Trigonal Cd4Hg2SeS5 from first principles

Cd4Hg2SeS5 was modelled from Cd2HgS3 (P3m1; itself made from CdS by substitution) by replacing 16.7% of the S by Se in an ordered pattern.

The geometry is from PBEsol (420 eV cutoff) under symmetry constraints. Single-point runs followed with the hybrid PBEsol0. Values from the machine-learned potential PET-OMat-S follow a separate relaxation.

Computing times, on virtual CPUs of a shared Intel Xeon (Granite Rapids) server
Method | k-points | One run
PBEsol | 7×7×1 | 80 s on 1 CPU
PBEsol0 | 4×4×1 | 4.6 min on 1 CPU
PET-OMat-S | n/a | under 1 s on 1 CPU
One run is the wall time to compute the 12-atom cell from scratch, at fixed geometry with those k-points, plus any analysis of its bands, orbitals and charges, which differs between methods.

Spin-orbit coupling is left out of the properties listed below, though the crystal holds Hg. The formation energy's elemental references include the S8 molecule.

Trigonal, P3m1 (No. 156), with a = 4.161 Å, c = 20.374 Å
Se 1a (0, 0, 0.1236)
S 1b (1/3, 2/3, 0.2959), 1c (2/3, 1/3, 0.4592), 1a (0, 0, 0.6251), 1b (1/3, 2/3, 0.7916), 1c (2/3, 1/3, 0.9549)
Cd 1a (0, 0, 0.9945), 1b (1/3, 2/3, 0.1723), 1c (2/3, 1/3, 0.3352), 1c (2/3, 1/3, 0.8308)
Hg 1a (0, 0, 0.5003), 1b (1/3, 2/3, 0.6665)

Band gap (eV): PBEsol gives 0.18, PBEsol0 gives 1.73
Formation energy (eV/atom): PBEsol gives −0.478, PET-OMat-S gives −0.465
Volume per atom (Å³): PBEsol gives 25.46, PET-OMat-S gives 27.02
Bulk modulus (GPa): PBEsol gives 59, PET-OMat-S gives 50

The PBEsol gap is so narrow that the bands may be crossed or inverted.

At 0 K, PBEsol finds no imaginary vibration at the zone centre. Its PBEsol energy of mixing from Cd2HgS3 and Cd2HgSe3 in the P3m1 structure is +8 meV/atom.